Relaxed structures: Ti3CN2

In Ti3CN2, one Ti atom in 12 (next to 3 C and 3 N) was replaced by Sn or Hf. All runs used one cell of 24 atoms, in which the atoms and the lattice relaxed.

Sn substituting for Ti (next to 3 C and 3 N) in Ti3CN2 (P-3m1), 1 in 12, relaxed in PBEsol (VASP):
{"group": "P3m1", "cell": {"a": 6.041, "c": 7.419}, "sites": [["C", "1b", "1/3", "2/3", 0.9992], ["C", "3d", 0.3436, 0.1718, 0.0038], ["N", "1a", 0, 0, 0.3361], ["N", "1c", "2/3", "1/3", 0.6629], ["N", "3d", 0.0007, 0.5004, 0.3361], ["N", "3d", 0.1679, 0.3357, 0.6575], ["Sn", "1a", 0, 0, 0.8416], ["Ti", "1b", "1/3", "2/3", 0.4932], ["Ti", "1c", "2/3", "1/3", 0.1743], ["Ti", "3d", 0.1693, 0.3385, 0.17], ["Ti", "3d", 0.3382, 0.1691, 0.4941], ["Ti", "3d", 0.5014, 0.0027, 0.8362]]}

Hf substituting for Ti (next to 3 C and 3 N) in Ti3CN2 (P-3m1), 1 in 12, relaxed in PBEsol (VASP):
{"group": "P3m1", "cell": {"a": 6.034, "c": 7.389}, "sites": [["C", "1b", "1/3", "2/3", 0.0005], ["C", "3d", 0.3404, 0.1702, 0.0042], ["Hf", "1a", 0, 0, 0.8302], ["N", "1a", 0, 0, 0.3371], ["N", "1c", "2/3", "1/3", 0.6625], ["N", "3d", 0.0002, 0.5001, 0.3367], ["N", "3d", 0.1697, 0.3395, 0.6593], ["Ti", "1b", "1/3", "2/3", 0.4994], ["Ti", "1c", "2/3", "1/3", 0.1691], ["Ti", "3d", 0.1674, 0.3347, 0.1677], ["Ti", "3d", 0.3366, 0.1683, 0.4964], ["Ti", "3d", 0.5006, 0.0011, 0.8362]]}
